Relaxed structures: CoRhF6

Films of CoRhF6 with (11-20) faces were cut to different thicknesses. Each has the bulk's composition, and bare surfaces. The in-plane lattice was held at the bulk's, and all atoms relaxed.

CoRhF6 (R-3), spin-polarized, relaxed in r2SCAN+rVV10:
{"group": "R-3", "cell": {"a": 4.855, "c": 13.476}, "sites": [["Co", "3a", 0, 0, 0], ["F", "18f", 0.0002, 0.6526, 0.7493], ["Rh", "3b", 0, 0, 0.5]]}

The (11-20) surface of CoRhF6 (R-3), 5.0 Å film, spin-polarized, relaxed in r2SCAN:
16
Lattice="7.2565 -0.0369 0 -0.5242 5.2966 0 0 0 17.2864" pbc="T T F"
F 4.033 3.018 5.894
F 6.508 1.019 6.547
F 1.502 2.549 6.745
Co 3.346 2.611 7.419
Rh 6.938 2.554 7.512
F 3.063 0.85 8.09
F 5.118 2.634 8.259
F 0.114 4.352 8.403
F 2.728 3.574 8.884
F 4.981 5.255 9.028
F 0.303 1.78 9.196
Rh 3.685 0.039 9.774
Co 0.02 0.019 9.868
F 1.864 0.081 10.541
F 4.114 1.574 10.739
F 6.066 4.871 11.392

The (11-20) surface of CoRhF6 (R-3), 5.0 Å film, spin-polarized, relaxed in PBEsol:
16
Lattice="7.2721 -0.0002 0 -0.4985 5.2921 0 0 0 17.2864" pbc="T T F"
F 4.071 2.958 5.853
F 6.6 1.051 6.518
F 1.509 2.644 6.756
Co 3.35 2.622 7.399
Rh 6.971 2.584 7.494
F 3.073 0.902 8.146
F 5.162 2.626 8.196
F 0.056 4.311 8.396
F 2.833 3.627 8.891
F 5.497 0.02 9.091
F 0.314 1.744 9.14
Rh 3.688 0.062 9.793
Co 0.037 0.024 9.887
F 1.878 0.002 10.53
F 4.059 1.595 10.769
F 6.089 4.98 11.434

The (11-20) surface of CoRhF6 (R-3), 5.0 Å film, spin-polarized, relaxed in r2SCAN+rVV10:
16
Lattice="7.1793 -0.0867 0 -0.5551 5.2619 0 0 0 17.2864" pbc="T T F"
F 4.05 2.994 5.942
F 6.414 0.943 6.571
F 1.48 2.528 6.722
Co 3.305 2.571 7.436
Rh 6.851 2.489 7.516
F 2.997 0.808 8.091
F 5.056 2.574 8.311
F 0.105 4.343 8.385
F 2.652 3.506 8.902
F 4.88 5.189 8.975
F 0.315 1.779 9.196
Rh 3.641 0.012 9.77
Co 0.007 0.017 9.851
F 1.832 0.06 10.565
F 4.077 1.558 10.715
F 5.886 4.768 11.344

The (11-20) surface of CoRhF6 (R-3), 7.4 Å film, spin-polarized, relaxed in r2SCAN:
24
Lattice="7.2565 -0.0369 0 -0.5242 5.2966 0 0 0 19.7678" pbc="T T F"
F 4.017 3.126 5.956
F 6.499 1.031 6.53
F 1.529 2.562 6.736
Co 3.366 2.594 7.459
Rh 6.963 2.57 7.48
F 3.06 0.892 8.218
F 5.152 2.643 8.257
F 0.066 4.381 8.336
F 2.735 3.592 8.936
F 0.385 1.722 9.054
F 5.448 -0.004 9.168
Co 0 0 9.884
Rh 3.628 -0.018 9.884
F 1.284 5.263 10.599
F 6.348 3.538 10.713
F 3.998 1.668 10.832
F 6.666 0.879 11.432
F 1.58 2.617 11.511
F 3.672 4.367 11.55
Rh -0.231 2.689 12.288
Co 3.366 2.665 12.308
F 5.203 2.698 13.032
F 0.233 4.229 13.237
F 2.716 2.134 13.812

The (11-20) surface of CoRhF6 (R-3), 7.4 Å film, spin-polarized, relaxed in PBEsol:
24
Lattice="7.2721 -0.0002 0 -0.4985 5.2921 0 0 0 19.7678" pbc="T T F"
F 4.045 3.091 5.918
F 6.581 1.062 6.487
F 1.52 2.635 6.735
Co 3.369 2.611 7.444
Rh 6.984 2.594 7.455
F 3.065 0.913 8.233
F 5.192 2.631 8.209
F 0.048 4.328 8.335
F 2.781 3.621 8.937
F 0.365 1.68 9.009
F 5.456 0.011 9.188
Co 0 0 9.884
Rh 3.636 0 9.884
F 1.318 5.281 10.58
F 3.992 1.671 10.831
F 6.409 3.612 10.758
F 6.725 0.964 11.433
F 3.709 4.379 11.535
F 1.581 2.661 11.559
Rh -0.21 2.698 12.312
Co 3.405 2.681 12.324
F 5.254 2.657 13.033
F 0.192 4.23 13.281
F 2.729 2.201 13.85

The (11-20) surface of CoRhF6 (R-3), 7.4 Å film, spin-polarized, relaxed in r2SCAN+rVV10:
24
Lattice="7.1793 -0.0867 0 -0.5551 5.2619 0 0 0 19.7678" pbc="T T F"
F 4.025 3.113 6.016
F 6.388 0.95 6.581
F 1.497 2.537 6.729
Rh 6.866 2.502 7.501
Co 3.316 2.553 7.484
F 3.001 0.842 8.213
F 5.081 2.573 8.323
F 0.066 4.365 8.337
F 2.658 3.522 8.966
F 5.392 -0.054 9.136
F 0.394 1.725 9.069
Co 0 0 9.884
Rh 3.59 -0.043 9.884
F 1.232 5.229 10.632
F 6.23 3.45 10.698
F 3.967 1.653 10.802
F 6.558 0.811 11.431
F 1.543 2.602 11.445
F 3.624 4.334 11.555
Co 3.309 2.622 12.283
Rh -0.242 2.673 12.266
F 5.127 2.638 13.039
F 0.236 4.225 13.187
F 2.6 2.062 13.752

The (11-20) surface of CoRhF6 (R-3), 9.9 Å film, spin-polarized, relaxed in r2SCAN:
32
Lattice="7.2565 -0.0369 0 -0.5242 5.2966 0 0 0 22.2492" pbc="T T F"
F 4.054 3.092 5.95
F 6.538 1.025 6.547
F 1.547 2.584 6.741
Co 3.392 2.602 7.463
Rh 6.992 2.564 7.497
F 3.073 0.903 8.198
F 5.183 2.636 8.262
F 0.07 4.372 8.342
F 2.764 3.6 8.927
F 0.397 1.718 9.076
F 5.489 0.017 9.189
Rh 3.66 -0.003 9.874
Co -0.496 5.277 9.911
F 1.305 5.271 10.587
F 3.96 1.717 10.762
F 6.377 3.54 10.772
F 6.663 0.875 11.488
F 3.722 4.35 11.477
F 1.537 2.656 11.662
Co 3.338 2.649 12.338
Rh 6.963 2.596 12.375
F 5.134 2.576 13.06
F 2.969 0.912 13.174
F 0.078 4.326 13.322
F 2.772 3.554 13.908
F 4.915 5.253 13.987
F 0.293 1.727 14.051
Rh 3.631 0.029 14.753
Co 7.231 -0.009 14.786
F 1.819 0.046 15.508
F 4.085 1.568 15.702
F 6.044 4.797 16.3

The (11-20) surface of CoRhF6 (R-3), 9.9 Å film, spin-polarized, relaxed in PBEsol:
32
Lattice="7.2721 -0.0002 0 -0.4985 5.2921 0 0 0 22.2492" pbc="T T F"
F 4.04 3.07 5.895
F 6.6 1.05 6.501
F 1.527 2.634 6.739
Co 3.382 2.619 7.436
Rh 6.998 2.584 7.467
F 3.06 0.922 8.209
F 5.199 2.627 8.199
F 0.042 4.321 8.335
F 2.789 3.633 8.91
F 0.361 1.678 9.043
F 5.474 0.014 9.19
Rh 3.649 0.013 9.86
Co -0.488 5.279 9.899
F 1.329 5.288 10.564
F 3.968 1.709 10.764
F 6.44 3.595 10.8
F 3.72 4.343 11.449
F 6.691 0.937 11.486
F 1.559 2.65 11.685
Rh 7.01 2.633 12.389
Co 3.377 2.659 12.351
F 5.185 2.632 13.059
F 3.025 0.968 13.206
F 0.1 4.305 13.339
F 2.846 3.617 13.914
F 5.46 0.019 14.05
F 0.326 1.724 14.041
Co 0.005 0.027 14.814
Rh 3.661 0.062 14.782
F 1.86 0.012 15.51
F 4.059 1.596 15.749
F 6.121 4.868 16.354

The (11-20) surface of CoRhF6 (R-3), 9.9 Å film, spin-polarized, relaxed in r2SCAN+rVV10:
32
Lattice="7.1793 -0.0867 0 -0.5551 5.2619 0 0 0 22.2492" pbc="T T F"
F 4.062 3.084 6.027
F 6.427 0.945 6.617
F 1.518 2.556 6.751
Rh 6.897 2.499 7.535
Co 3.344 2.562 7.505
F 3.013 0.855 8.212
F 5.113 2.574 8.344
F 0.076 4.363 8.354
F 2.683 3.528 8.975
F 0.409 1.724 9.111
F 5.432 -0.03 9.168
Rh 3.621 -0.03 9.89
Co -0.527 5.246 9.921
F 1.253 5.226 10.638
F 3.936 1.695 10.757
F 6.26 3.452 10.756
F 6.555 0.806 11.492
F 3.676 4.311 11.493
F 1.504 2.624 11.611
Co 3.284 2.604 12.328
Rh 6.871 2.531 12.359
F 2.903 0.863 13.138
F 5.059 2.531 13.081
F 0.074 4.321 13.275
F 2.681 3.487 13.895
F 4.824 5.188 13.906
F 0.299 1.733 14.037
Co 7.148 -0.061 14.744
Rh 3.594 0.002 14.714
F 1.794 0.032 15.498
F 4.064 1.556 15.632
F 5.874 4.678 16.222

The (11-20) surface of CoRhF6 (R-3), 12.4 Å film, spin-polarized, relaxed in r2SCAN:
40
Lattice="7.2565 -0.0369 0 -0.5242 5.2966 0 0 0 24.7306" pbc="T T F"
F 4.039 3.096 5.957
F 6.526 1.033 6.558
F 1.534 2.587 6.75
Co 3.379 2.604 7.47
Rh 6.977 2.575 7.505
F 3.067 0.902 8.207
F 5.169 2.648 8.269
F 0.064 4.387 8.348
F 2.747 3.594 8.934
F 0.386 1.726 9.082
F 5.475 0.02 9.198
Rh 3.645 -0.006 9.882
Co -0.512 5.289 9.917
F 1.29 5.263 10.586
F 3.978 1.701 10.769
F 6.369 3.558 10.769
F 6.656 0.891 11.481
F 3.679 4.336 11.493
F 1.573 2.614 11.667
Rh -0.262 2.648 12.365
Co 3.366 2.63 12.365
F 5.159 2.646 13.064
F 3.054 0.924 13.238
F 0.077 4.369 13.249
F 0.363 1.701 13.962
F 2.754 3.559 13.961
F 5.442 -0.004 14.144
Co 7.244 -0.029 14.813
Rh 3.087 5.266 14.849
F 1.257 5.24 15.533
F 6.346 3.533 15.648
F 3.985 1.665 15.796
F 6.668 0.872 16.383
F 1.563 2.612 16.461
F 3.665 4.358 16.524
Rh -0.245 2.685 17.225
Co 3.354 2.656 17.261
F 5.199 2.673 17.981
F 0.206 4.226 18.173
F 2.694 2.163 18.774

The (11-20) surface of CoRhF6 (R-3), 12.4 Å film, spin-polarized, relaxed in PBEsol:
40
Lattice="7.2721 -0.0002 0 -0.4985 5.2921 0 0 0 24.7306" pbc="T T F"
F 4.041 3.053 5.899
F 6.602 1.055 6.499
F 1.526 2.643 6.739
Co 3.378 2.613 7.441
Rh 6.996 2.591 7.464
F 3.059 0.915 8.217
F 5.198 2.624 8.2
F 0.039 4.329 8.329
F 2.79 3.624 8.919
F 0.368 1.684 9.036
F 5.468 0.011 9.188
Rh 3.646 0.005 9.869
Co -0.492 5.29 9.895
F 1.325 5.279 10.563
F 3.963 1.696 10.771
F 6.428 3.614 10.788
F 6.674 0.952 11.46
F 3.716 4.335 11.462
F 1.576 2.635 11.682
Rh -0.249 2.646 12.365
Co 3.387 2.646 12.365
F 5.198 2.657 13.048
F 3.057 0.957 13.268
F 0.099 4.34 13.27
F 0.345 1.678 13.942
F 2.811 3.595 13.96
F 5.449 0.013 14.168
Co 7.265 0.002 14.836
Rh 3.128 5.287 14.862
F 1.306 5.281 15.543
F 6.405 3.608 15.695
F 3.984 1.668 15.812
F 6.735 0.963 16.401
F 1.575 2.668 16.531
F 3.715 4.377 16.514
Rh -0.222 2.701 17.267
Co 3.395 2.679 17.29
F 5.248 2.649 17.992
F 0.172 4.237 18.232
F 2.732 2.239 18.832

The (11-20) surface of CoRhF6 (R-3), 12.4 Å film, spin-polarized, relaxed in r2SCAN+rVV10:
40
Lattice="7.1793 -0.0867 0 -0.5551 5.2619 0 0 0 24.7306" pbc="T T F"
F 4.045 3.09 6.053
F 6.413 0.953 6.645
F 1.503 2.558 6.777
Co 3.328 2.563 7.53
Rh 6.882 2.509 7.562
F 3.005 0.851 8.236
F 5.097 2.585 8.369
F 0.07 4.376 8.379
F 2.666 3.521 9.002
F 0.397 1.732 9.136
F 5.419 -0.026 9.192
Rh 3.606 -0.032 9.913
Co -0.543 5.255 9.946
F 1.238 5.217 10.654
F 3.955 1.682 10.774
F 6.248 3.47 10.772
F 6.546 0.817 11.507
F 3.641 4.3 11.525
F 1.539 2.585 11.629
Rh -0.278 2.631 12.365
Co 3.312 2.588 12.365
F 5.085 2.59 13.102
F 2.984 0.875 13.205
F 0.079 4.358 13.223
F 0.376 1.706 13.959
F 2.669 3.493 13.956
F 5.386 -0.042 14.076
Co 7.167 -0.079 14.784
Rh 3.018 5.207 14.817
F 1.205 5.201 15.539
F 6.227 3.443 15.595
F 3.958 1.655 15.729
F 6.554 0.8 16.352
F 1.527 2.59 16.361
F 3.62 4.324 16.494
Co 3.296 2.612 17.201
Rh -0.258 2.667 17.169
F 5.121 2.617 17.954
F 0.211 4.222 18.086
F 2.579 2.085 18.678
